Relaxed structures: SnSi3C2Ge2

In SnSi3C2Ge2, every Sn atom was replaced by Nb or Pb. Each began in the structure of SnSi3C2Ge2, and the atoms and the lattice relaxed within its symmetry.

SnSi3C2Ge2 (P3m1), unstable to distortion according to a learned potential, relaxed in rev-vdW-DF2 (VASP):
{"group": "P3m1", "cell": {"a": 3.168, "c": 14.846}, "sites": [["C", "1b", "1/3", "2/3", 0.5028], ["C", "1c", "2/3", "1/3", 0.6707], ["Ge", "1b", "1/3", "2/3", 0.8713], ["Ge", "1c", "2/3", "1/3", 0.1402], ["Si", "1b", "1/3", "2/3", 0.7063], ["Si", "1c", "2/3", "1/3", 0.5373], ["Si", "1c", "2/3", "1/3", 0.9759], ["Sn", "1b", "1/3", "2/3", 0.3455]]}

NbSi3C2Ge2 (P3m1), unstable to distortion according to a learned potential, relaxed in rev-vdW-DF2 (VASP):
{"group": "P3m1", "cell": {"a": 3.016, "c": 15.285}, "sites": [["C", "1b", "1/3", "2/3", 0.4806], ["C", "1c", "2/3", "1/3", 0.6465], ["Ge", "1b", "1/3", "2/3", 0.8525], ["Ge", "1c", "2/3", "1/3", 0.1937], ["Nb", "1b", "1/3", "2/3", 0.3424], ["Si", "1b", "1/3", "2/3", 0.6879], ["Si", "1c", "2/3", "1/3", 0.0265], ["Si", "1c", "2/3", "1/3", 0.5199]]}

PbSi3C2Ge2 (P3m1), unstable to distortion according to a learned potential, relaxed in rev-vdW-DF2 (VASP):
{"group": "P3m1", "cell": {"a": 3.19, "c": 15.049}, "sites": [["C", "1b", "1/3", "2/3", 0.5088], ["C", "1c", "2/3", "1/3", 0.6732], ["Ge", "1b", "1/3", "2/3", 0.8701], ["Ge", "1c", "2/3", "1/3", 0.1338], ["Pb", "1b", "1/3", "2/3", 0.3448], ["Si", "1b", "1/3", "2/3", 0.7067], ["Si", "1c", "2/3", "1/3", 0.5406], ["Si", "1c", "2/3", "1/3", 0.9721]]}
